Relaxed structures: MgCd3Zn2O6

In MgCd3Zn2O6, one Cd atom in 6 (site 1 of 3) was replaced by Ga, In or Hg. All runs used one cell of 24 atoms, in which the atoms and the lattice relaxed.

MgCd3Zn2O6 (Cm), relaxed in r2SCAN:
{"group": "Cm", "cell": {"a": 18.319, "b": 3.404, "c": 5.313, "beta": 90.07}, "sites": [["Cd", "2a", 0.0621, 0.5, 0.0103], ["Cd", "2a", 0.3783, 0.5, 0.0094], ["Cd", "2a", 0.4476, 0, 0.5159], ["Mg", "2a", 0.2696, 0.5, 0.5052], ["O", "2a", 0.0666, 0.5, 0.5894], ["O", "2a", 0.124, 0, 0.1385], ["O", "2a", 0.2227, 0, 0.6269], ["O", "2a", 0.2653, 0.5, 0.1301], ["O", "2a", 0.3748, 0.5, 0.5893], ["O", "2a", 0.4472, 0, 0.0945], ["Zn", "2a", 0.1196, 0, 0.5073], ["Zn", "2a", 0.2222, 0, 0.0013]]}

MgCd3Zn2O6 (Cm), relaxed in PBEsol:
{"group": "Cm", "cell": {"a": 18.202, "b": 3.395, "c": 5.338, "beta": 90.08}, "sites": [["Cd", "2a", 0.062, 0.5, 0.0079], ["Cd", "2a", 0.3788, 0.5, 0.0069], ["Cd", "2a", 0.4476, 0, 0.5139], ["Mg", "2a", 0.2696, 0.5, 0.5044], ["O", "2a", 0.0665, 0.5, 0.5915], ["O", "2a", 0.1236, 0, 0.1398], ["O", "2a", 0.2224, 0, 0.628], ["O", "2a", 0.2656, 0.5, 0.1296], ["O", "2a", 0.3754, 0.5, 0.5918], ["O", "2a", 0.4472, 0, 0.0977], ["Zn", "2a", 0.1192, 0, 0.5067], ["Zn", "2a", 0.2222, 0, 0.9998]]}

MgCd3Zn2O6 (Cm), relaxed in r2SCAN+rVV10:
{"group": "Cm", "cell": {"a": 18.341, "b": 3.394, "c": 5.26, "beta": 90.07}, "sites": [["Cd", "2a", 0.0619, 0.5, 0.0126], ["Cd", "2a", 0.3781, 0.5, 0.0122], ["Cd", "2a", 0.4478, 0, 0.5191], ["Mg", "2a", 0.2696, 0.5, 0.5059], ["O", "2a", 0.0665, 0.5, 0.5876], ["O", "2a", 0.1242, 0, 0.137], ["O", "2a", 0.2227, 0, 0.6251], ["O", "2a", 0.2652, 0.5, 0.1286], ["O", "2a", 0.3746, 0.5, 0.5873], ["O", "2a", 0.4473, 0, 0.0924], ["Zn", "2a", 0.1197, 0, 0.5088], ["Zn", "2a", 0.2222, 0, 0.0015]]}

Ga substituting for Cd (site 1 of 3) in MgCd3Zn2O6 (Cm), 1 in 6, relaxed in r2SCAN:
24
Lattice="0.0005 -3.3837 5.4632 0.0006 -3.384 -5.4634 8.8196 1.6904 -0.0002" pbc="T T T"
O 2.163 -3.373 -4.672
Zn 2.036 -3.386 -2.726
Ga 7.819 -3.385 -2.748
Mg 4.763 -1.729 -2.727
O 0.857 -5.076 -2.291
O 6.755 -1.901 -2.272
O 1.203 -1.682 -2.156
O 3.906 -3.413 -2.009
Cd 1.101 -5.068 -0.042
Cd 6.734 -5.096 -0.03
Zn 3.938 -3.389 0.003
Cd 1.069 -1.693 0.041
Cd 6.744 -1.67 -0.038
Zn 3.941 0.001 -0.009
O 7.866 -3.385 0.594
O 4.706 -5.08 0.746
O 4.709 -1.692 0.727
O 2.163 -3.388 0.809
O 7.853 0.002 0.856
Mg 4.795 -1.665 2.718
Zn 2.073 -3.38 2.75
Cd 7.901 -3.389 2.758
O 6.77 -1.492 3.195
O 3.986 -3.367 3.438

Ga substituting for Cd (site 1 of 3) in MgCd3Zn2O6 (Cm), 1 in 6, relaxed in PBEsol:
24
Lattice="-0.0005 -3.3781 5.456 0.0016 -3.3785 -5.4562 8.8012 1.6878 -0.0018" pbc="T T T"
O 2.157 -3.366 -4.666
Zn 2.029 -3.379 -2.72
Ga 7.811 -3.38 -2.741
Mg 4.752 -1.724 -2.724
O 0.871 -5.068 -2.281
O 6.748 -1.889 -2.262
O 1.189 -1.68 -2.148
O 3.893 -3.406 -2.008
Cd 1.096 -5.06 -0.041
Cd 6.722 -5.088 -0.03
Zn 3.929 -3.384 -0.004
Cd 1.07 -1.69 0.039
Cd 6.731 -1.667 -0.037
Zn 3.933 0.002 -0.016
O 7.849 -3.379 0.591
O 4.699 -5.071 0.736
O 4.701 -1.69 0.717
O 2.155 -3.384 0.807
O 7.841 0.002 0.848
Zn 2.063 -3.376 2.748
Cd 7.881 -3.383 2.75
Mg 4.781 -1.664 2.713
O 6.76 -1.497 3.198
O 3.967 -3.362 3.432

Ga substituting for Cd (site 1 of 3) in MgCd3Zn2O6 (Cm), 1 in 6, relaxed in r2SCAN+rVV10:
24
Lattice="-0.0007 -3.3708 5.4456 0.001 -3.3717 -5.4462 8.7902 1.6852 -0.0014" pbc="T T T"
O 2.157 -3.364 -4.656
Zn 2.028 -3.379 -2.716
Ga 7.794 -3.372 -2.737
Mg 4.744 -1.722 -2.718
O 0.857 -5.057 -2.281
O 6.728 -1.892 -2.268
O 1.201 -1.675 -2.157
O 3.892 -3.401 -2.002
Cd 6.708 -5.08 -0.033
Cd 1.101 -5.047 -0.038
Zn 3.927 -3.375 0.002
Cd 1.062 -1.686 0.032
Cd 6.721 -1.658 -0.042
Zn 3.929 0 -0.01
O 7.839 -3.372 0.586
O 4.686 -5.06 0.745
O 4.694 -1.686 0.726
O 2.157 -3.37 0.808
O 7.83 0.003 0.854
Zn 2.065 -3.36 2.744
Cd 7.872 -3.376 2.747
Mg 4.778 -1.659 2.709
O 6.745 -1.488 3.183
O 3.972 -3.353 3.428

In substituting for Cd (site 1 of 3) in MgCd3Zn2O6 (Cm), 1 in 6, relaxed in r2SCAN:
24
Lattice="-0.0128 -3.415 5.2898 0.0101 -3.4267 -5.2972 9.1215 1.714 -0.0169" pbc="T T T"
Zn 2.172 -3.445 -2.606
Mg 4.906 -1.714 -2.628
In 8.15 -3.425 -2.314
O 1.189 -1.711 -2.246
O 6.885 -1.712 -2.225
O 1.168 -5.135 -2.131
O 4.075 -3.428 -1.988
Zn 4.069 -3.403 0.004
O 8.135 -3.418 0.033
Cd 1.05 -1.709 -0.012
Cd 6.923 -1.579 0.044
Zn 4.042 -0.017 0.01
Cd 6.894 -5.241 0.073
Cd 1.221 -5.122 0.131
O 4.814 -5.136 0.675
O 2.263 -3.352 0.726
O 4.864 -1.707 0.684
O 2.246 -0.061 0.735
O 8.177 0.009 0.853
Cd 8.152 -3.414 2.438
Zn 2.162 -3.395 2.681
Mg 4.914 -1.708 2.671
O 6.884 -1.711 3.099
O 4.064 -3.415 3.307

In substituting for Cd (site 1 of 3) in MgCd3Zn2O6 (Cm), 1 in 6, relaxed in PBEsol:
24
Lattice="-0.0111 -3.4108 5.2966 0.0094 -3.4203 -5.3026 9.0823 1.71 -0.0154" pbc="T T T"
Zn 2.157 -3.435 -2.606
Mg 4.886 -1.71 -2.63
In 8.117 -3.42 -2.32
O 1.174 -1.709 -2.236
O 6.867 -1.701 -2.215
O 1.168 -5.127 -2.125
O 4.053 -3.422 -1.985
Zn 4.053 -3.4 0.001
O 8.099 -3.415 0.042
Cd 1.049 -1.708 -0.014
Cd 6.897 -1.576 0.043
Zn 4.025 -0.016 0.006
Cd 6.871 -5.237 0.067
Cd 1.216 -5.115 0.125
O 4.8 -5.128 0.673
O 2.249 -3.35 0.733
O 4.845 -1.705 0.681
O 2.231 -0.059 0.741
O 8.145 0.008 0.852
Cd 8.119 -3.411 2.433
Zn 2.147 -3.395 2.687
Mg 4.891 -1.707 2.674
O 6.864 -1.718 3.109
O 4.04 -3.411 3.316

In substituting for Cd (site 1 of 3) in MgCd3Zn2O6 (Cm), 1 in 6, relaxed in r2SCAN+rVV10:
24
Lattice="-0.0158 -3.4006 5.2612 0.0119 -3.4157 -5.2708 9.1055 1.7092 -0.0205" pbc="T T T"
Zn 2.17 -3.44 -2.592
Mg 4.896 -1.709 -2.616
In 8.14 -3.413 -2.3
O 1.19 -1.705 -2.258
O 6.87 -1.707 -2.224
O 1.167 -5.117 -2.112
O 4.069 -3.417 -1.984
Zn 4.062 -3.389 0.001
O 8.119 -3.404 0.032
Cd 1.041 -1.702 -0.031
Cd 6.911 -1.566 0.04
Zn 4.033 -0.018 0.008
Cd 6.876 -5.221 0.076
Cd 1.218 -5.101 0.148
O 4.799 -5.117 0.666
O 2.26 -3.328 0.716
O 4.858 -1.701 0.676
O 2.242 -0.07 0.726
O 8.169 0.011 0.848
Cd 8.133 -3.399 2.42
Zn 2.159 -3.374 2.667
Mg 4.906 -1.701 2.657
O 6.868 -1.703 3.08
O 4.056 -3.401 3.284

Hg substituting for Cd (site 1 of 3) in MgCd3Zn2O6 (Cm), 1 in 6, relaxed in r2SCAN:
24
Lattice="0.0057 -3.4046 5.2379 0.0012 -3.4106 -5.2417 9.2791 1.6945 0.0055" pbc="T T T"
O 2.311 -3.398 -4.545
Zn 2.236 -3.388 -2.582
Mg 4.999 -1.724 -2.585
Hg 8.383 -3.385 -2.549
O 1.279 -5.126 -2.176
O 1.261 -1.715 -2.153
O 6.918 -1.746 -2.142
O 4.117 -3.419 -1.975
Zn 4.116 -3.422 0.009
Zn 4.125 0 0.005
Cd 1.098 -5.123 0.097
Cd 7.025 -5.056 0.08
Cd 1.179 -1.714 0.095
Cd 7.019 -1.747 0.132
O 8.301 0.007 0.176
O 8.306 -3.409 0.645
O 4.938 -5.117 0.661
O 2.306 -3.437 0.703
O 4.914 -1.712 0.654
Mg 4.989 -1.698 2.644
Zn 2.249 -3.448 2.665
Cd 8.305 -3.407 2.892
O 6.919 -1.667 3.053
O 4.143 -3.413 3.258

Hg substituting for Cd (site 1 of 3) in MgCd3Zn2O6 (Cm), 1 in 6, relaxed in PBEsol:
24
Lattice="0.0014 -3.3975 5.2735 -0.0012 -3.401 -5.2758 9.2097 1.6994 0.0034" pbc="T T T"
O 2.284 -3.377 -4.564
Zn 2.207 -3.37 -2.603
Hg 8.308 -3.394 -2.596
Mg 4.96 -1.711 -2.609
O 1.267 -5.102 -2.179
O 1.242 -1.7 -2.148
O 6.879 -1.728 -2.147
O 4.08 -3.402 -1.98
Zn 4.082 -3.407 0
Zn 4.095 0.006 -0.003
Cd 1.084 -5.099 0.069
Cd 6.976 -5.043 0.068
Cd 1.171 -1.699 0.086
Cd 6.969 -1.75 0.097
O 8.235 0.002 0.235
O 4.898 -5.099 0.666
O 2.277 -3.423 0.718
O 8.24 -3.4 0.654
O 4.879 -1.702 0.66
Zn 2.217 -3.43 2.678
Mg 4.949 -1.691 2.657
Cd 8.242 -3.4 2.888
O 6.876 -1.673 3.101
O 4.1 -3.4 3.29

Hg substituting for Cd (site 1 of 3) in MgCd3Zn2O6 (Cm), 1 in 6, relaxed in r2SCAN+rVV10:
24
Lattice="0.0743 -3.3779 5.1534 0.0706 -3.3815 -5.1557 9.2566 1.4926 0.0044" pbc="T T T"
Zn 2.313 -3.546 -2.53
Mg 5.063 -1.838 -2.522
Hg 8.529 -3.159 -2.407
O 1.275 -1.909 -2.128
O 6.977 -1.767 -2.061
O 4.187 -3.535 -1.96
Cd 7.119 -4.934 0.006
Zn 4.187 -3.54 0.016
Zn 4.123 -0.135 0.005
Cd 1.164 -5.357 0.133
Cd 1.162 -1.972 0.128
O 8.355 0.132 0.126
Cd 7.086 -1.618 0.281
O 5.076 -5.204 0.644
O 8.412 -3.312 0.607
O 4.957 -1.823 0.609
O 2.375 -3.622 0.67
O 2.309 -0.201 0.663
Zn 2.313 -3.617 2.628
Mg 5.024 -1.812 2.59
Cd 8.403 -3.33 2.859
O 6.958 -1.666 2.904
O 1.25 -1.907 2.985
O 4.204 -3.526 3.181
